Orthorhombic TiWAs2 from first principles

This crystal was built from TiMoAs2 (Pmc21) by replacing Mo by W.

GPAW relaxed the cell in PBEsol, with GPAW's PBE PAW data sets, plane waves to 550 eV, Gaussian smearing of 0.1 eV. That geometry also served for the hybrid HSE06 (VASP). A copy was also relaxed with the machine-learned potential PET-OMat-S and r2SCAN (VASP).

Computing times, on virtual CPUs of a shared Intel Xeon server
Method | k-points | One run
PBEsol (GPAW) | 10×6×6 | 2.1 min on 4 CPUs
MS-B86bl (VASP) | 10×6×6 | not given
r2SCAN (VASP) | 10×6×6 | not given
HSE06 (VASP) | 10×6×6 | not given
PET-OMat-S | n/a | under 1 s on 1 CPU
PBEsol+DMFT (w2dynamics) | 10×6×6 | not given
One run is the wall time to compute the 8-atom cell from scratch, at fixed geometry with those k-points, plus any analysis of its bands, orbitals and charges, which differs between methods. HSE06 (VASP) takes its exact exchange from every second k-point along each axis. DMFT's k-points and times are for primitive cells, which can have fewer atoms, and one run covers its bands and all the iterations of its loop.

HSE06 tends to make a metal's bands too wide and its moments too large, so a GGA is often nearer to measurement. The density of states is a broadened average over interpolated bands, and can be 20% or more from the value at the Fermi level itself.

The crystal is orthorhombic (Pmc21). Its primitive cell in JSON:
{"lattice_angstrom": [[0.0, 0.0, -3.3481], [0.0, 6.4361, 0.0], [6.0294, 0.0, 0.0]], "species": ["Ti", "Ti", "As", "As", "As", "As", "W", "W"], "fractional": [[0.0, 0.0684, 0.001], [0.0, 0.9316, 0.501], [0.0, 0.3198, 0.6883], [0.0, 0.6802, 0.1883], [0.5, 0.1835, 0.3049], [0.5, 0.8165, 0.8049], [0.5, 0.4367, 0.9878], [0.5, 0.5633, 0.4878]]}

At 0 K, PET-OMat-S finds no imaginary vibration in a supercell of 16 atoms.

Method | Formation energy (eV/atom) | Volume per atom (Å³) | Bulk modulus (GPa) | Density of states at E_F (states/eV per atom)
PBEsol | −0.512 | 16.24 | n/a | 0.39
HSE06 | n/a | n/a | n/a | 0.27
PET-OMat-S | −0.430 | 16.88 | 142 | n/a
r2SCAN | −0.526 | 16.69 | n/a | 0.39

It has no band gap in PBEsol, and the states at the Fermi level are mainly Ti d and W d. It has none in HSE06 either. Dynamical mean-field theory (PBEsol+DMFT in w2dynamics; U = 3.7 eV and J = 0.57 eV on Ti d; a static U of 2 eV on As p) describes the paramagnet at 600 K. Such results depend on U and J, and some true Mott insulators stay metals. The paramagnet is a Fermi liquid. It has a mass enhancement of 1.1 and no large unscreened d moment.